Relaxed structures: Cd4SnSTe2Se2

In Cd4SnSTe2Se2, a fraction x of the Sn atoms was replaced by Mg. Every composition used one cell of 20 atoms with 2 of these sites, and the atoms and the lattice relaxed.

Cd8MgSnS2Te4Se4 (P2/m), unstable to distortion according to a learned potential, relaxed in PBEsol (GPAW):
{"group": "P2/m", "cell": {"a": 9.093, "b": 5.73, "c": 9.112, "beta": 90.74}, "sites": [["Cd", "2m", 0.0874, 0, 0.7124], ["Cd", "2m", 0.272, 0, 0.1093], ["Cd", "2n", 0.2176, 0.5, 0.3945], ["Cd", "2n", 0.4193, 0.5, 0.7984], ["Mg", "1b", 0, 0.5, 0], ["S", "1a", 0, 0, 0], ["S", "1h", 0.5, 0.5, 0.5], ["Se", "2m", 0.1998, 0, 0.3991], ["Se", "2n", 0.2878, 0.5, 0.1004], ["Sn", "1g", 0.5, 0, 0.5], ["Te", "2m", 0.3985, 0, 0.8125], ["Te", "2n", 0.1027, 0.5, 0.699]]}

Cd4MgSTe2Se2 (C2/m), relaxed in r2SCAN (VASP):
{"group": "C2/m", "cell": {"a": 12.837, "b": 5.779, "c": 9.154, "beta": 134.48}, "sites": [["Cd", "4i", 0.1038, 0, 0.828], ["Cd", "4i", 0.2064, 0.5, 0.6281], ["Mg", "2b", 0, 0.5, 0], ["S", "2a", 0, 0, 0], ["Se", "4i", 0.1005, 0.5, 0.8148], ["Te", "4i", 0.2003, 0, 0.5979]]}

Cd4MgSTe2Se2 (C2/m), relaxed in PBEsol (GPAW):
{"group": "C2/m", "cell": {"a": 12.675, "b": 5.703, "c": 9.038, "beta": 134.42}, "sites": [["Cd", "4i", 0.0786, 0, 0.3715], ["Cd", "4i", 0.224, 0.5, 0.8289], ["Mg", "2b", 0, 0.5, 0], ["S", "2a", 0, 0, 0], ["Se", "4i", 0.2128, 0, 0.8127], ["Te", "4i", 0.1044, 0.5, 0.4069]]}
